Relaxed structures: HoBi2O4Cl

In HoBi2O4Cl, every Bi atom was replaced by As, In, Sb or La. Each began in the structure of HoBi2O4Cl, and the atoms and the lattice relaxed within its symmetry.

HoBi2O4Cl (P4/mmm), spin-polarized, relaxed in PBEsol (our DFT code):
{"group": "P4/mmm", "cell": {"a": 3.84, "c": 8.84}, "sites": [["Bi", "2h", 0.5, 0.5, 0.2815], ["Cl", "1b", 0, 0, 0.5], ["Ho", "1a", 0, 0, 0], ["O", "4i", 0, 0.5, 0.1547]]}

HoBi2O4Cl (P4/mmm), spin-polarized, relaxed in r2SCAN (VASP):
{"group": "P4/mmm", "cell": {"a": 3.86, "c": 8.972}, "sites": [["Bi", "2h", 0.5, 0.5, 0.2779], ["Cl", "1b", 0, 0, 0.5], ["Ho", "1a", 0, 0, 0], ["O", "4i", 0, 0.5, 0.1536]]}

HoBi2O4Cl (P4/mmm), spin-polarized, relaxed in SCAN+rVV10 (VASP):
{"group": "P4/mmm", "cell": {"a": 3.844, "c": 8.852}, "sites": [["Bi", "2h", 0.5, 0.5, 0.2816], ["Cl", "1b", 0, 0, 0.5], ["Ho", "1a", 0, 0, 0], ["O", "4i", 0, 0.5, 0.1547]]}

HoBi2O4Cl (P4/mmm), spin-polarized, relaxed in HSE06 (our DFT code):
{"group": "P4/mmm", "cell": {"a": 3.851, "c": 9.008}, "sites": [["Bi", "2h", 0.5, 0.5, 0.2756], ["Cl", "1b", 0, 0, 0.5], ["Ho", "1a", 0, 0, 0], ["O", "4i", 0, 0.5, 0.1536]]}

HoAs2O4Cl (P4/mmm), spin-polarized, unstable to distortion according to a learned potential, relaxed in r2SCAN (VASP):
{"group": "P4/mmm", "cell": {"a": 3.624, "c": 8.477}, "sites": [["As", "2h", 0.5, 0.5, 0.2773], ["Cl", "1b", 0, 0, 0.5], ["Ho", "1a", 0, 0, 0], ["O", "4i", 0, 0.5, 0.1692]]}

HoAs2O4Cl (P4/mmm), spin-polarized, unstable to distortion according to a learned potential, relaxed in HSE06 (our DFT code):
{"group": "P4/mmm", "cell": {"a": 3.613, "c": 8.495}, "sites": [["As", "2h", 0.5, 0.5, 0.276], ["Cl", "1b", 0, 0, 0.5], ["Ho", "1a", 0, 0, 0], ["O", "4i", 0, 0.5, 0.1691]]}

HoIn2O4Cl (P4/mmm), spin-polarized, unstable to distortion according to a learned potential, relaxed in HSE06 (our DFT code):
{"group": "P4/mmm", "cell": {"a": 3.869, "c": 8.649}, "sites": [["Cl", "1b", 0, 0, 0.5], ["Ho", "1a", 0, 0, 0], ["In", "2h", 0.5, 0.5, 0.25], ["O", "4i", 0, 0.5, 0.1596]]}

HoSb2O4Cl (P4/mmm), spin-polarized, relaxed in r2SCAN (VASP):
{"group": "P4/mmm", "cell": {"a": 3.765, "c": 8.774}, "sites": [["Cl", "1b", 0, 0, 0.5], ["Ho", "1a", 0, 0, 0], ["O", "4i", 0, 0.5, 0.1598], ["Sb", "2h", 0.5, 0.5, 0.279]]}

HoSb2O4Cl (P4/mmm), spin-polarized, relaxed in HSE06 (our DFT code):
{"group": "P4/mmm", "cell": {"a": 3.762, "c": 8.783}, "sites": [["Cl", "1b", 0, 0, 0.5], ["Ho", "1a", 0, 0, 0], ["O", "4i", 0, 0.5, 0.1598], ["Sb", "2h", 0.5, 0.5, 0.2781]]}

HoLa2O4Cl (P4/mmm), spin-polarized, unstable to distortion according to a learned potential, relaxed in r2SCAN (VASP):
{"group": "P4/mmm", "cell": {"a": 3.986, "c": 9.143}, "sites": [["Cl", "1b", 0, 0, 0.5], ["Ho", "1a", 0, 0, 0], ["La", "2h", 0.5, 0.5, 0.2668], ["O", "4i", 0, 0.5, 0.1488]]}

HoLa2O4Cl (P4/mmm), spin-polarized, unstable to distortion according to a learned potential, relaxed in SCAN+rVV10 (VASP):
{"group": "P4/mmm", "cell": {"a": 3.963, "c": 9.046}, "sites": [["Cl", "1b", 0, 0, 0.5], ["Ho", "1a", 0, 0, 0], ["La", "2h", 0.5, 0.5, 0.2693], ["O", "4i", 0, 0.5, 0.1496]]}

HoLa2O4Cl (P4/mmm), spin-polarized, unstable to distortion according to a learned potential, relaxed in HSE06 (our DFT code):
{"group": "P4/mmm", "cell": {"a": 3.99, "c": 9.253}, "sites": [["Cl", "1b", 0, 0, 0.5], ["Ho", "1a", 0, 0, 0], ["La", "2h", 0.5, 0.5, 0.2625], ["O", "4i", 0, 0.5, 0.1475]]}

HoIn2O4Cl (P4/mmm), held on the lattice of HoBi2O4Cl, spin-polarized, relaxed in PBEsol (our DFT code):
{"group": "P4/mmm", "cell": {"a": 3.84, "c": 8.84}, "sites": [["Cl", "1b", 0, 0, 0.5], ["Ho", "1a", 0, 0, 0], ["In", "2h", 0.5, 0.5, 0.2519], ["O", "4i", 0, 0.5, 0.1551]]}

HoIn2O4Cl (P4/mmm), held on the lattice of HoBi2O4Cl, spin-polarized, relaxed in r2SCAN (VASP):
{"group": "P4/mmm", "cell": {"a": 3.86, "c": 8.97}, "sites": [["Cl", "1b", 0, 0, 0.5], ["Ho", "1a", 0, 0, 0], ["In", "2h", 0.5, 0.5, 0.2469], ["O", "4i", 0, 0.5, 0.1552]]}

HoIn2O4Cl (P4/mmm), held on the lattice of HoBi2O4Cl, spin-polarized, relaxed in HSE06 (our DFT code):
{"group": "P4/mmm", "cell": {"a": 3.851, "c": 9.008}, "sites": [["Cl", "1b", 0, 0, 0.5], ["Ho", "1a", 0, 0, 0], ["In", "2h", 0.5, 0.5, 0.2443], ["O", "4i", 0, 0.5, 0.1551]]}
